Relaxed structures: AgSbSe2

Hydrostatic pressure was applied to AgSbSe2. The atoms and the lattice relaxed at each pressure.

AgSbSe2 (P3m1), unstable to distortion according to a learned potential, relaxed in AM05 (VASP):
{"group": "P3m1", "cell": {"a": 4.693, "c": 6.159}, "sites": [["Ag", "1b", "1/3", "2/3", 0.9703], ["Sb", "1c", "2/3", "1/3", 0.4776], ["Se", "1b", "1/3", "2/3", 0.4008], ["Se", "1c", "2/3", "1/3", 0.8913]]}

AgSbSe2 (P3m1), unstable to distortion according to a learned potential, relaxed in LDA (SIESTA):
{"group": "P3m1", "cell": {"a": 4.652, "c": 5.985}, "sites": [["Ag", "1b", "1/3", "2/3", 0.9586], ["Sb", "1c", "2/3", "1/3", 0.4775], ["Se", "1b", "1/3", "2/3", 0.3975], ["Se", "1c", "2/3", "1/3", 0.9065]]}

AgSbSe2 (P3m1), at 2 GPa, relaxed in PBEsol (GPAW):
{"group": "P3m1", "cell": {"a": 4.628, "c": 5.945}, "sites": [["Ag", "1b", "1/3", "2/3", 0.9635], ["Sb", "1c", "2/3", "1/3", 0.4717], ["Se", "1b", "1/3", "2/3", 0.4049], ["Se", "1c", "2/3", "1/3", 0.8998]]}

AgSbSe2 (P3m1), at 2 GPa, relaxed in AM05 (VASP):
{"group": "P3m1", "cell": {"a": 4.642, "c": 5.991}, "sites": [["Ag", "1b", "1/3", "2/3", 0.9651], ["Sb", "1c", "2/3", "1/3", 0.473], ["Se", "1b", "1/3", "2/3", 0.404], ["Se", "1c", "2/3", "1/3", 0.8978]]}

AgSbSe2 (P3m1), at 2 GPa, relaxed in r2SCAN (VASP):
{"group": "P3m1", "cell": {"a": 4.677, "c": 6.078}, "sites": [["Ag", "1b", "1/3", "2/3", 0.9667], ["Sb", "1c", "2/3", "1/3", 0.4753], ["Se", "1b", "1/3", "2/3", 0.4065], ["Se", "1c", "2/3", "1/3", 0.8915]]}

AgSbSe2 (P3m1), at 2 GPa, relaxed in LDA (SIESTA):
{"group": "P3m1", "cell": {"a": 4.619, "c": 5.835}, "sites": [["Ag", "1b", "1/3", "2/3", 0.9513], ["Sb", "1c", "2/3", "1/3", 0.474], ["Se", "1b", "1/3", "2/3", 0.4008], ["Se", "1c", "2/3", "1/3", 0.9139]]}

AgSbSe2 (P3m1), at 4 GPa, relaxed in PBEsol (GPAW):
{"group": "P3m1", "cell": {"a": 4.589, "c": 5.824}, "sites": [["Ag", "1b", "1/3", "2/3", 0.9594], ["Sb", "1c", "2/3", "1/3", 0.468], ["Se", "1b", "1/3", "2/3", 0.4077], ["Se", "1c", "2/3", "1/3", 0.9049]]}

AgSbSe2 (P3m1), at 4 GPa, relaxed in AM05 (VASP):
{"group": "P3m1", "cell": {"a": 4.602, "c": 5.855}, "sites": [["Ag", "1b", "1/3", "2/3", 0.9605], ["Sb", "1c", "2/3", "1/3", 0.469], ["Se", "1b", "1/3", "2/3", 0.407], ["Se", "1c", "2/3", "1/3", 0.9035]]}

AgSbSe2 (P3m1), at 4 GPa, relaxed in r2SCAN (VASP):
{"group": "P3m1", "cell": {"a": 4.632, "c": 5.957}, "sites": [["Ag", "1b", "1/3", "2/3", 0.9634], ["Sb", "1c", "2/3", "1/3", 0.472], ["Se", "1b", "1/3", "2/3", 0.4085], ["Se", "1c", "2/3", "1/3", 0.8961]]}

AgSbSe2 (P3m1), at 4 GPa, relaxed in LDA (SIESTA):
{"group": "P3m1", "cell": {"a": 4.589, "c": 5.719}, "sites": [["Ag", "1b", "1/3", "2/3", 0.9443], ["Sb", "1c", "2/3", "1/3", 0.4715], ["Se", "1b", "1/3", "2/3", 0.4034], ["Se", "1c", "2/3", "1/3", 0.9207]]}

AgSbSe2 (P3m1), at 6 GPa, relaxed in PBEsol (GPAW):
{"group": "P3m1", "cell": {"a": 4.556, "c": 5.72}, "sites": [["Ag", "1b", "1/3", "2/3", 0.9551], ["Sb", "1c", "2/3", "1/3", 0.4649], ["Se", "1b", "1/3", "2/3", 0.41], ["Se", "1c", "2/3", "1/3", 0.91]]}

AgSbSe2 (P3m1), at 6 GPa, relaxed in AM05 (VASP):
{"group": "P3m1", "cell": {"a": 4.568, "c": 5.742}, "sites": [["Ag", "1b", "1/3", "2/3", 0.9561], ["Sb", "1c", "2/3", "1/3", 0.4654], ["Se", "1b", "1/3", "2/3", 0.4097], ["Se", "1c", "2/3", "1/3", 0.9088]]}

AgSbSe2 (P3m1), at 6 GPa, relaxed in r2SCAN (VASP):
{"group": "P3m1", "cell": {"a": 4.595, "c": 5.852}, "sites": [["Ag", "1b", "1/3", "2/3", 0.9606], ["Sb", "1c", "2/3", "1/3", 0.4687], ["Se", "1b", "1/3", "2/3", 0.4107], ["Se", "1c", "2/3", "1/3", 0.9]]}

AgSbSe2 (P3m1), at 6 GPa, relaxed in LDA (SIESTA):
{"group": "P3m1", "cell": {"a": 4.563, "c": 5.613}, "sites": [["Ag", "1b", "1/3", "2/3", 0.9343], ["Sb", "1c", "2/3", "1/3", 0.4708], ["Se", "1b", "1/3", "2/3", 0.4044], ["Se", "1c", "2/3", "1/3", 0.9305]]}
